Crystal record: ZnSeO4 (P2/c)

This crystal was built from ZnWO4 (P2/c) by replacing W by Se.

VASP relaxed the cell in PBE, with PBE PAW potentials (O, Zn, Se), a 520 eV cutoff, Gaussian smearing of 0.1 eV. A copy was also relaxed with the machine-learned potential CHGNet 0.3.0.

Computing times, on virtual CPUs of a shared server
Method | k-points | One run
PBE (VASP) | 6×5×6 | 4.5 min on 1 CPU
CHGNet 0.3.0 | n/a | under 1 s on 1 CPU
One run is the wall time to compute the 12-atom cell from scratch, at fixed geometry with those k-points, plus any analysis of its bands, orbitals and charges, which differs between methods.

The crystal is monoclinic (P2/c). Its primitive cell in extended XYZ format, in Å:
12
Lattice="4.6798 0 -0.2201 0 5.6243 0 -0.2816 0 4.8428" pbc="T T T"
O 3.664 0.561 0.06
O 0.875 0.561 2.141
O 0.734 5.063 4.562
O 3.523 5.063 2.482
O 3.363 2.051 2.744
O 0.894 2.051 4.3
O 1.035 3.574 1.879
O 3.504 3.574 0.322
Zn 2.129 3.809 3.522
Zn 2.269 1.815 1.101
Se -0.211 0.903 3.632
Se -0.07 4.721 1.211

Zn has 6 O at 1.99 to 2.29 Å; Se has 6 O at 1.73 to 1.98 Å.

Band gap (eV): PBE gives 0.41
Formation energy (eV/atom): PBE gives −0.731
Volume per atom (Å³): PBE gives 10.59, CHGNet 0.3.0 gives 10.59
Harmonic-mean electron mass (m_e): PBE gives 0.219

In PBE the gap is indirect; the valence edge is mainly O p and Zn d; the conduction edge is mainly O p and Se s.

A sample of this composition has been made, with a cell that fits Cmcm (Anonymous (n.d.), PubMed 17796782).

At 0 K, CHGNet 0.3.0 finds it unstable against strain.